Relaxed structures: MgCo2P2

In MgCo2P2, one Co atom in 10 was replaced by Fe or Pd. All runs used one cell of 25 atoms, in which the atoms and the lattice relaxed.

MgCo2P2 (I4/mmm), relaxed in r2SCAN+rVV10:
{"group": "I4/mmm", "cell": {"a": 3.716, "c": 9.01}, "sites": [["Co", "4d", 0, 0.5, 0.25], ["Mg", "2a", 0, 0, 0], ["P", "4e", 0, 0, 0.3785]]}

MgCo2P2 (I4/mmm), relaxed in HSE06:
{"group": "I4/mmm", "cell": {"a": 3.7, "c": 8.969}, "sites": [["Co", "4d", 0, 0.5, 0.25], ["Mg", "2a", 0, 0, 0], ["P", "4e", 0, 0, 0.3789]]}

Fe substituting for Co in MgCo2P2 (I4/mmm), 1 in 10, relaxed in r2SCAN:
{"group": "I-4", "cell": {"a": 8.331, "c": 9.029}, "sites": [["Co", "2c", 0, 0.5, 0.25], ["Co", "8g", 0.0994, 0.2001, 0.2495], ["Co", "8g", 0.1007, 0.1993, 0.7502], ["Fe", "2d", 0, 0.5, 0.75], ["Mg", "2a", 0, 0, 0], ["Mg", "8g", 0.1001, 0.7001, 0.5003], ["P", "4e", 0, 0, 0.3783], ["P", "8g", 0.099, 0.6983, 0.8771], ["P", "8g", 0.1001, 0.6997, 0.1217]]}

Fe substituting for Co in MgCo2P2 (I4/mmm), 1 in 10, relaxed in PBEsol:
{"group": "I-4", "cell": {"a": 8.346, "c": 8.959}, "sites": [["Co", "2c", 0, 0.5, 0.25], ["Co", "8g", 0.0993, 0.1999, 0.2495], ["Co", "8g", 0.1007, 0.1994, 0.7501], ["Fe", "2d", 0, 0.5, 0.75], ["Mg", "2a", 0, 0, 0], ["Mg", "8g", 0.1001, 0.7, 0.5001], ["P", "4e", 0, 0, 0.3776], ["P", "8g", 0.099, 0.6985, 0.8766], ["P", "8g", 0.1002, 0.6996, 0.1223]]}

Fe substituting for Co in MgCo2P2 (I4/mmm), 1 in 10, relaxed in r2SCAN+rVV10:
{"group": "I-4", "cell": {"a": 8.31, "c": 9.016}, "sites": [["Co", "2c", 0, 0.5, 0.25], ["Co", "8g", 0.0994, 0.2001, 0.2495], ["Co", "8g", 0.1007, 0.1992, 0.7502], ["Fe", "2d", 0, 0.5, 0.75], ["Mg", "2a", 0, 0, 0], ["Mg", "8g", 0.1001, 0.7001, 0.5003], ["P", "4e", 0, 0, 0.3785], ["P", "8g", 0.099, 0.6983, 0.8773], ["P", "8g", 0.1001, 0.6997, 0.1215]]}

Fe substituting for Co in MgCo2P2 (I4/mmm), 1 in 10, relaxed in HSE06:
{"group": "I-4", "cell": {"a": 8.254, "c": 9.017}, "sites": [["Co", "2c", 0, 0.5, 0.25], ["Co", "8g", 0.0993, 0.2014, 0.2496], ["Co", "8g", 0.0998, 0.1986, 0.7504], ["Fe", "2d", 0, 0.5, 0.75], ["Mg", "2a", 0, 0, 0], ["Mg", "8g", 0.0999, 0.6999, 0.5008], ["P", "4e", 0, 0, 0.3796], ["P", "8g", 0.0991, 0.6974, 0.8776], ["P", "8g", 0.1001, 0.7006, 0.1199]]}

Pd substituting for Co in MgCo2P2 (I4/mmm), 1 in 10, relaxed in r2SCAN:
{"group": "I-4", "cell": {"a": 8.425, "c": 9.049}, "sites": [["Co", "2c", 0, 0.5, 0.25], ["Co", "8g", 0.0976, 0.2008, 0.2518], ["Co", "8g", 0.0999, 0.1995, 0.7475], ["Mg", "2a", 0, 0, 0], ["Mg", "8g", 0.0975, 0.7004, 0.4977], ["P", "4e", 0, 0, 0.3783], ["P", "8g", 0.1014, 0.7011, 0.1249], ["P", "8g", 0.1064, 0.7149, 0.8845], ["Pd", "2d", 0, 0.5, 0.75]]}

Pd substituting for Co in MgCo2P2 (I4/mmm), 1 in 10, relaxed in PBEsol:
{"group": "I-4", "cell": {"a": 8.436, "c": 8.979}, "sites": [["Co", "2c", 0, 0.5, 0.25], ["Co", "8g", 0.0972, 0.2007, 0.2521], ["Co", "8g", 0.0997, 0.2002, 0.7477], ["Mg", "2a", 0, 0, 0], ["Mg", "8g", 0.0977, 0.7004, 0.4978], ["P", "4e", 0, 0, 0.3777], ["P", "8g", 0.1012, 0.701, 0.1256], ["P", "8g", 0.1062, 0.7148, 0.8834], ["Pd", "2d", 0, 0.5, 0.75]]}

Pd substituting for Co in MgCo2P2 (I4/mmm), 1 in 10, relaxed in r2SCAN+rVV10:
{"group": "I-4", "cell": {"a": 8.401, "c": 9.037}, "sites": [["Co", "2c", 0, 0.5, 0.25], ["Co", "8g", 0.0976, 0.2007, 0.2519], ["Co", "8g", 0.0998, 0.1996, 0.7475], ["Mg", "2a", 0, 0, 0], ["Mg", "8g", 0.0974, 0.7002, 0.4978], ["P", "4e", 0, 0, 0.3785], ["P", "8g", 0.1013, 0.7011, 0.1247], ["P", "8g", 0.1063, 0.7149, 0.8846], ["Pd", "2d", 0, 0.5, 0.75]]}

Pd substituting for Co in MgCo2P2 (I4/mmm), 1 in 10, relaxed in HSE06:
{"group": "I-4", "cell": {"a": 8.374, "c": 8.996}, "sites": [["Co", "2c", 0, 0.5, 0.25], ["Co", "8g", 0.0998, 0.2018, 0.252], ["Co", "8g", 0.1002, 0.1966, 0.7474], ["Mg", "2a", 0, 0, 0], ["Mg", "8g", 0.0974, 0.7003, 0.4978], ["P", "4e", 0, 0, 0.3788], ["P", "8g", 0.1004, 0.7021, 0.124], ["P", "8g", 0.1063, 0.7139, 0.8849], ["Pd", "2d", 0, 0.5, 0.75]]}
